Relaxed structures: MoP2

The amount of In in MoP2 was varied, by putting it in place of one Mo atom in cells of 36, 24 and 12 atoms. In each cell the atoms and the lattice relaxed.

MoP2 (Cmc21), relaxed in WC (GPAW):
{"group": "Cmc2_1", "cell": {"a": 3.134, "b": 11.162, "c": 4.971}, "sites": [["Mo", "4a", 0, 0.0933, 0.5011], ["P", "4a", 0, 0.2972, 0.3019], ["P", "4a", 0, 0.4303, 0.6193]]}

In substituting for Mo in MoP2 (Cmc21), 8.33% In, relaxed in r2SCAN (our DFT code):
36
Lattice="4.8076 5.623 5.0163 4.8076 5.6429 -5.0386 -4.8076 5.6429 -5.0386" pbc="T T T"
P 1.471 10.413 -8.203
P -1.603 9.013 -6.543
P 1.626 9.039 -6.547
P 3.205 14.736 -6.51
P -3.19 6.418 -5.65
P -0.015 6.418 -5.65
P 3.205 6.436 -5.628
P 1.543 11.991 -5.628
Mo 0.01 10.22 -5.026
Mo 3.205 10.226 -5.002
Mo 4.796 15.862 -5.046
P 3.205 7.916 -4.054
P 0.231 7.951 -4.149
P 4.799 13.507 -4.073
P 0.132 4.77 -3.165
P 3.205 4.847 -3.094
P 1.602 10.498 -3.108
P 4.809 10.498 -3.108
In -1.603 6.854 -2.777
Mo 1.65 6.67 -2.517
Mo 4.761 6.67 -2.517
Mo 3.205 12.326 -2.522
Mo 6.417 12.322 -2.529
P -0.023 3.396 -1.509
P 1.604 9.014 -1.529
P 4.806 9.014 -1.529
P 0.059 6.348 -0.59
P 3.205 6.397 -0.59
Mo 1.593 4.578 0.012
Mo 3.205 10.217 0.007
Mo 6.422 10.219 -0.007
P 1.371 2.308 0.889
P 3.205 7.879 0.989
P 6.419 7.864 0.965
P 3.205 4.867 1.943
Mo 4.801 6.679 2.51

In substituting for Mo in MoP2 (Cmc21), 8.33% In, relaxed in PBEsol (our DFT code):
36
Lattice="4.7454 5.5904 4.9692 4.7454 5.612 -4.9934 -4.7454 5.612 -4.9934" pbc="T T T"
P 1.448 10.345 -8.122
P -1.582 8.937 -6.473
P 1.606 8.956 -6.475
P 3.164 14.612 -6.446
P -3.152 6.391 -5.602
P -0.011 6.391 -5.602
P 3.164 6.409 -5.578
P 1.533 11.94 -5.586
Mo 0.01 10.172 -4.988
Mo 3.164 10.176 -4.965
Mo 4.735 15.776 -5.013
P 0.255 7.937 -4.11
P 3.164 7.903 -4.01
P 4.736 13.464 -4.032
P 0.134 4.733 -3.128
P 3.164 4.805 -3.07
P 1.581 10.432 -3.079
P 4.746 10.432 -3.079
In -1.582 6.789 -2.795
Mo 1.629 6.632 -2.497
Mo 4.698 6.632 -2.497
Mo 3.164 12.257 -2.506
Mo 6.333 12.254 -2.514
P -0.025 3.344 -1.481
P 1.584 8.932 -1.507
P 4.743 8.932 -1.507
P 0.049 6.328 -0.592
P 3.164 6.375 -0.579
Mo 1.572 4.56 0.006
Mo 3.164 10.163 0.002
Mo 6.338 10.163 -0.019
P 1.327 2.325 0.883
P 3.164 7.87 0.988
P 6.337 7.852 0.961
P 3.164 4.824 1.922
Mo 4.74 6.642 2.48

In substituting for Mo in MoP2 (Cmc21), 8.33% In, relaxed in r2SCAN+D3(BJ) (our DFT code):
36
Lattice="4.7739 5.5993 4.9889 4.7739 5.6193 -5.0113 -4.7739 5.6193 -5.0113" pbc="T T T"
P 1.461 10.363 -8.157
P -1.591 8.97 -6.507
P 1.616 8.993 -6.51
P 3.183 14.662 -6.475
P -3.167 6.396 -5.619
P -0.015 6.396 -5.619
P 3.183 6.415 -5.595
P 1.535 11.947 -5.598
Mo 0.009 10.18 -5.002
Mo 3.183 10.185 -4.977
Mo 4.763 15.796 -5.022
P 0.23 7.925 -4.126
P 4.764 13.46 -4.052
P 3.183 7.891 -4.03
P 0.131 4.744 -3.146
P 3.183 4.822 -3.077
P 1.59 10.451 -3.089
P 4.776 10.451 -3.089
In -1.591 6.813 -2.766
Mo 1.634 6.642 -2.504
Mo 4.731 6.642 -2.504
Mo 3.183 12.275 -2.51
Mo 6.372 12.271 -2.517
P -0.024 3.374 -1.499
P 1.591 8.968 -1.52
P 4.774 8.968 -1.52
P 0.056 6.327 -0.586
P 3.183 6.376 -0.585
Mo 1.582 4.561 0.01
Mo 3.183 10.173 0.006
Mo 6.377 10.177 -0.011
P 1.362 2.306 0.885
P 6.375 7.84 0.959
P 3.183 7.854 0.984
P 3.183 4.84 1.933
Mo 4.767 6.652 2.495

In substituting for Mo in MoP2 (Cmc21), 8.33% In, relaxed in HSE06 (our DFT code):
36
Lattice="4.7664 5.5807 4.9699 4.7664 5.6072 -4.9995 -4.7664 5.6072 -4.9995" pbc="T T T"
P 1.452 10.334 -8.138
P -1.589 8.947 -6.487
P 1.614 8.967 -6.486
P 3.178 14.619 -6.46
P -3.167 6.381 -5.607
P -0.011 6.381 -5.607
P 3.178 6.402 -5.582
P 1.534 11.914 -5.594
Mo 0.01 10.163 -4.994
Mo 3.178 10.165 -4.964
Mo 4.752 15.761 -5.015
P 0.243 7.911 -4.119
P 3.178 7.874 -4.01
P 4.755 13.428 -4.045
P 0.137 4.727 -3.139
P 3.178 4.812 -3.072
P 1.584 10.427 -3.089
P 4.771 10.427 -3.089
In -1.589 6.806 -2.803
Mo 1.629 6.62 -2.503
Mo 4.726 6.62 -2.503
Mo 3.178 12.24 -2.507
Mo 6.365 12.235 -2.516
P -0.025 3.36 -1.487
P 1.587 8.942 -1.519
P 4.768 8.942 -1.519
P 0.055 6.307 -0.595
P 3.178 6.35 -0.587
Mo 1.578 4.556 0.006
Mo 3.178 10.152 0.003
Mo 6.37 10.154 -0.016
P 1.346 2.304 0.88
P 3.178 7.834 0.977
P 6.367 7.821 0.954
P 3.178 4.826 1.922
Mo 4.757 6.627 2.484

In substituting for Mo in MoP2 (Cmc21), 8.33% In, relaxed in HISS (our DFT code):
36
Lattice="4.7624 5.5548 4.9545 4.7624 5.5805 -4.9832 -4.7624 5.5805 -4.9832" pbc="T T T"
P 1.454 10.288 -8.113
P -1.587 8.917 -6.47
P 1.612 8.937 -6.468
P 3.175 14.563 -6.442
P -3.166 6.347 -5.588
P -0.009 6.347 -5.588
P 3.175 6.368 -5.565
P 1.532 11.853 -5.574
Mo 0.009 10.115 -4.975
Mo 4.747 15.69 -4.994
Mo 3.175 10.118 -4.944
P 0.236 7.862 -4.106
P 3.175 7.821 -3.997
P 4.751 13.354 -4.033
P 0.133 4.707 -3.13
P 3.175 4.794 -3.065
P 1.581 10.382 -3.08
P 4.769 10.382 -3.08
In -1.587 6.785 -2.79
Mo 1.624 6.585 -2.491
Mo 4.726 6.585 -2.491
Mo 3.175 12.179 -2.494
Mo 6.36 12.174 -2.503
P -0.025 3.357 -1.485
P 1.585 8.912 -1.517
P 4.765 8.912 -1.517
P 0.056 6.272 -0.591
P 3.175 6.314 -0.588
Mo 1.579 4.535 0.009
Mo 3.175 10.105 0.006
Mo 6.365 10.109 -0.011
P 1.352 2.281 0.877
P 3.175 7.783 0.97
P 6.362 7.773 0.951
P 3.175 4.811 1.914
Mo 4.752 6.594 2.48

In substituting for Mo in MoP2 (Cmc21), 8.33% In, relaxed in LDA (CP2K):
36
Lattice="4.7333 5.567 4.957 4.7333 5.5878 -4.9802 -4.7333 5.5878 -4.9802" pbc="T T T"
P 1.447 10.303 -8.1
P -1.578 8.903 -6.458
P 1.603 8.922 -6.462
P 3.156 14.555 -6.432
P -3.145 6.364 -5.587
P -0.01 6.364 -5.587
P 3.156 6.379 -5.564
P 1.529 11.888 -5.572
Mo 0.01 10.125 -4.971
Mo 3.156 10.129 -4.951
Mo 4.723 15.704 -4.996
P 0.248 7.896 -4.098
P 3.156 7.862 -4.003
P 4.724 13.401 -4.023
P 0.131 4.716 -3.12
P 3.156 4.785 -3.062
P 1.579 10.388 -3.071
P 4.732 10.388 -3.071
In -1.578 6.765 -2.781
Mo 1.625 6.607 -2.487
Mo 4.686 6.607 -2.487
Mo 3.156 12.207 -2.496
Mo 6.316 12.203 -2.504
P -0.025 3.334 -1.482
P 1.582 8.899 -1.505
P 4.729 8.899 -1.505
P 0.048 6.301 -0.591
P 3.156 6.349 -0.578
Mo 1.568 4.537 0.009
Mo 3.156 10.119 0.006
Mo 6.321 10.116 -0.016
P 1.33 2.308 0.882
P 3.156 7.832 0.985
P 6.32 7.813 0.957
P 3.156 4.802 1.915
Mo 4.728 6.615 2.477

In substituting for Mo in MoP2 (Cmc21), 12.5% In, relaxed in r2SCAN (our DFT code):
24
Lattice="-4.856 5.6391 -0.0265 1.6174 5.6617 -5.0644 -1.6227 -5.6187 -5.018" pbc="T T T"
P -1.865 2.354 -9.188
P -3.087 4.822 -8.196
In -0.007 1.29 -7.816
Mo -3.321 1.058 -7.555
P -3.266 3.408 -6.566
P -1.596 -2.238 -6.516
P 0.021 3.532 -6.498
P 0.017 6.427 -5.654
P -1.669 0.736 -5.647
P -4.878 0.786 -5.639
P -3.177 6.384 -5.65
Mo -3.273 -1.035 -5.032
Mo -4.818 4.604 -5.029
Mo -1.627 4.598 -5.029
Mo -3.239 10.265 -5.011
P -1.587 2.236 -4.071
P -4.625 2.335 -4.15
P -3.286 7.896 -4.08
P -1.589 -0.761 -3.095
P -0.156 4.786 -3.148
P -3.276 4.864 -3.115
Mo -3.175 1.039 -2.512
Mo 0.007 1.057 -2.509
P -3.246 3.391 -1.527

In substituting for Mo in MoP2 (Cmc21), 12.5% In, relaxed in PBEsol (our DFT code):
24
Lattice="-4.7881 5.6058 -0.0281 1.5946 5.6297 -5.0227 -1.6 -5.584 -4.9734" pbc="T T T"
P -1.866 2.373 -9.108
P -3.047 4.788 -8.119
In -0.01 1.258 -7.785
Mo -3.272 1.058 -7.493
P -3.221 3.356 -6.497
P -1.573 -2.252 -6.443
P 0.021 3.474 -6.436
P -1.638 0.747 -5.604
P -4.808 0.791 -5.59
P -3.14 6.363 -5.612
P 0.016 6.395 -5.608
Mo -3.223 -1.02 -4.997
Mo -4.754 4.589 -4.996
Mo -1.605 4.577 -4.995
Mo -3.193 10.207 -4.97
P -4.534 2.352 -4.11
P -1.563 2.259 -4.03
P -3.242 7.883 -4.041
P -1.568 -0.773 -3.072
P -0.154 4.749 -3.115
P -3.228 4.829 -3.092
Mo -3.128 1.035 -2.494
Mo 0.005 1.053 -2.487
P -3.2 3.342 -1.507

In substituting for Mo in MoP2 (Cmc21), 12.5% In, relaxed in r2SCAN+D3(BJ) (our DFT code):
24
Lattice="-4.8214 5.6151 -0.0258 1.6062 5.6374 -5.0371 -1.6104 -5.5946 -4.9907" pbc="T T T"
P -1.85 2.352 -9.136
P -3.066 4.797 -8.15
In -0.006 1.272 -7.774
Mo -3.293 1.055 -7.515
P -1.583 -2.234 -6.479
P -3.242 3.386 -6.529
P 0.021 3.504 -6.464
P -1.655 0.74 -5.616
P -4.843 0.787 -5.606
P -3.156 6.363 -5.62
P 0.018 6.404 -5.622
Mo -3.245 -1.028 -5.008
Mo -4.786 4.588 -5.004
Mo -1.615 4.58 -5.004
Mo -3.215 10.22 -4.984
P -4.592 2.332 -4.125
P -3.263 7.87 -4.058
P -1.576 2.237 -4.048
P -1.578 -0.765 -3.077
P -3.25 4.84 -3.098
P -0.152 4.762 -3.128
Mo -3.154 1.034 -2.499
Mo 0.006 1.053 -2.495
P -3.224 3.369 -1.519

In substituting for Mo in MoP2 (Cmc21), 12.5% In, relaxed in HSE06 (our DFT code):
24
Lattice="-4.8188 5.5978 -0.03 1.6062 5.6246 -5.0233 -1.6108 -5.5746 -4.969" pbc="T T T"
P -1.867 2.358 -9.108
P -3.059 4.785 -8.126
In -0.01 1.283 -7.787
Mo -3.292 1.048 -7.488
P -3.239 3.375 -6.503
P -1.582 -2.227 -6.447
P 0.023 3.492 -6.436
P -1.653 0.739 -5.597
P -4.836 0.789 -5.588
P -3.154 6.345 -5.612
P 0.014 6.386 -5.607
Mo -3.242 -1.013 -4.989
Mo -4.782 4.588 -4.991
Mo -1.617 4.574 -4.988
Mo -3.21 10.201 -4.97
P -4.579 2.333 -4.11
P -1.574 2.235 -4.027
P -3.261 7.849 -4.044
P -1.576 -0.762 -3.066
P -0.158 4.747 -3.12
P -3.249 4.83 -3.093
Mo -3.152 1.024 -2.489
Mo 0.007 1.044 -2.483
P -3.222 3.359 -1.512

In substituting for Mo in MoP2 (Cmc21), 12.5% In, relaxed in HISS (our DFT code):
24
Lattice="-4.8142 5.5716 -0.0283 1.6051 5.5972 -5.0049 -1.6096 -5.5503 -4.9539" pbc="T T T"
P -1.857 2.333 -9.078
P -3.06 4.762 -8.103
In -0.01 1.287 -7.76
Mo -3.283 1.037 -7.459
P -3.236 3.371 -6.485
P -1.581 -2.207 -6.431
P 0.021 3.484 -6.417
P -1.652 0.732 -5.577
P -4.828 0.778 -5.57
P -3.152 6.308 -5.589
P 0.01 6.35 -5.586
Mo -3.234 -1.009 -4.969
Mo -4.781 4.565 -4.968
Mo -1.616 4.552 -4.965
Mo -3.207 10.153 -4.951
P -4.581 2.308 -4.097
P -1.573 2.21 -4.012
P -3.257 7.795 -4.028
P -1.577 -0.752 -3.056
P -0.152 4.729 -3.111
P -3.243 4.81 -3.083
Mo -3.156 1.016 -2.476
Mo 0.006 1.035 -2.47
P -3.219 3.356 -1.508

In substituting for Mo in MoP2 (Cmc21), 12.5% In, relaxed in LDA (CP2K):
24
Lattice="-4.7759 5.5829 -0.0275 1.5906 5.6064 -5.0085 -1.5958 -5.5614 -4.96" pbc="T T T"
P -1.856 2.356 -9.082
P -3.042 4.771 -8.096
In -0.01 1.258 -7.76
Mo -3.263 1.056 -7.469
P -3.212 3.348 -6.483
P -1.57 -2.24 -6.428
P 0.021 3.463 -6.421
P -1.632 0.743 -5.59
P -4.796 0.788 -5.574
P -3.133 6.336 -5.598
P 0.015 6.371 -5.593
Mo -3.217 -1.019 -4.98
Mo -4.741 4.566 -4.979
Mo -1.599 4.554 -4.978
Mo -3.186 10.163 -4.953
P -4.527 2.335 -4.099
P -1.559 2.244 -4.022
P -3.233 7.846 -4.032
P -1.564 -0.77 -3.065
P -0.152 4.73 -3.105
P -3.22 4.81 -3.083
Mo -3.12 1.033 -2.484
Mo 0.005 1.052 -2.478
P -3.192 3.333 -1.506

In substituting for Mo in MoP2 (Cmc21), 25% In, relaxed in r2SCAN (our DFT code):
12
Lattice="1.7444 5.6566 -0.0975 -3.3386 -0.1307 5.0119 3.4519 -0.077 5.0838" pbc="T T T"
P 1.152 2.247 0.771
P 0.198 4.721 1.97
Mo 0.045 0.942 2.685
P 3.476 3.555 3.427
P 0.113 3.309 3.691
P -1.624 0.452 4.455
P 1.764 0.652 4.457
Mo -1.797 4.453 5.017
Mo 1.991 4.564 5.136
P 2.333 2.194 5.922
P -0.022 4.641 6.685
In 0.027 1.113 7.212

In substituting for Mo in MoP2 (Cmc21), 25% In, relaxed in PBEsol (our DFT code):
12
Lattice="1.7275 5.6108 -0.0961 -3.3162 -0.1263 4.9474 3.4257 -0.0785 5.0163" pbc="T T T"
P 1.163 2.25 0.773
P 0.185 4.674 1.958
Mo 0.041 0.932 2.641
P 3.451 3.491 3.403
P 0.107 3.254 3.674
P -1.625 0.448 4.386
P 1.757 0.656 4.376
Mo -1.784 4.431 4.957
Mo 1.968 4.527 5.065
P 2.285 2.201 5.854
P -0.022 4.605 6.605
In 0.034 1.115 7.065

In substituting for Mo in MoP2 (Cmc21), 25% In, relaxed in WC (GPAW):
12
Lattice="1.7307 5.6237 -0.0959 -3.3223 -0.1263 4.9633 3.4323 -0.0783 5.0327" pbc="T T T"
P 1.168 2.253 0.778
P 0.185 4.688 1.962
Mo 0.042 0.935 2.65
P 3.457 3.5 3.413
P 0.108 3.264 3.681
P -1.627 0.452 4.399
P 1.762 0.658 4.392
Mo -1.786 4.44 4.972
Mo 1.972 4.537 5.081
P 2.286 2.205 5.876
P -0.021 4.614 6.627
In 0.029 1.117 7.093

In substituting for Mo in MoP2 (Cmc21), 25% In, relaxed in r2SCAN+D3(BJ) (our DFT code):
12
Lattice="1.7299 5.6284 -0.0983 -3.3152 -0.1299 4.9807 3.4274 -0.0791 5.0519" pbc="T T T"
P 1.158 2.244 0.772
P 0.187 4.694 1.961
Mo 0.043 0.936 2.665
P 0.109 3.283 3.671
P -1.616 0.456 4.424
P 1.755 0.654 4.424
Mo -1.781 4.434 4.987
Mo 1.971 4.537 5.1
P 2.299 2.187 5.889
P -0.019 4.615 6.651
In 0.026 1.109 7.146
P 0.138 3.388 8.389

In substituting for Mo in MoP2 (Cmc21), 25% In, relaxed in HSE06 (our DFT code):
12
Lattice="1.7378 5.6139 -0.101 -3.321 -0.1351 4.9617 3.4396 -0.0806 5.0368" pbc="T T T"
P 1.14 2.241 0.755
P 0.205 4.684 1.95
Mo 0.05 0.934 2.659
P 0.121 3.282 3.672
P -1.609 0.434 4.412
P 1.751 0.65 4.417
Mo -1.791 4.425 4.955
Mo 1.991 4.527 5.082
P 2.339 2.187 5.868
P -0.026 4.591 6.602
In 0.022 1.076 7.144
P 0.145 3.376 8.351

In substituting for Mo in MoP2 (Cmc21), 25% In, relaxed in HISS (our DFT code):
12
Lattice="1.7358 5.5897 -0.1023 -3.3086 -0.1386 4.9495 3.4316 -0.0804 5.0278" pbc="T T T"
P 1.127 2.226 0.745
P 0.21 4.675 1.937
Mo 0.059 0.935 2.656
P 0.13 3.286 3.652
P -1.598 0.427 4.405
P 1.746 0.649 4.423
Mo -1.783 4.399 4.932
Mo 1.994 4.509 5.07
P 2.355 2.17 5.855
P -0.024 4.563 6.575
In 0.005 1.043 7.169
P 0.15 3.36 8.317

In substituting for Mo in MoP2 (Cmc21), 25% In, relaxed in LDA (CP2K):
12
Lattice="1.7182 5.5926 -0.0958 -3.3003 -0.1253 4.9349 3.4081 -0.0785 5.0029" pbc="T T T"
P 1.165 2.24 0.771
P 0.182 4.661 1.952
Mo 0.042 0.93 2.634
P 3.432 3.479 3.393
P 0.105 3.245 3.657
P -1.618 0.456 4.372
P 1.75 0.656 4.366
Mo -1.774 4.415 4.944
Mo 1.956 4.511 5.054
P 2.263 2.19 5.84
P -0.022 4.587 6.594
In 0.029 1.112 7.049
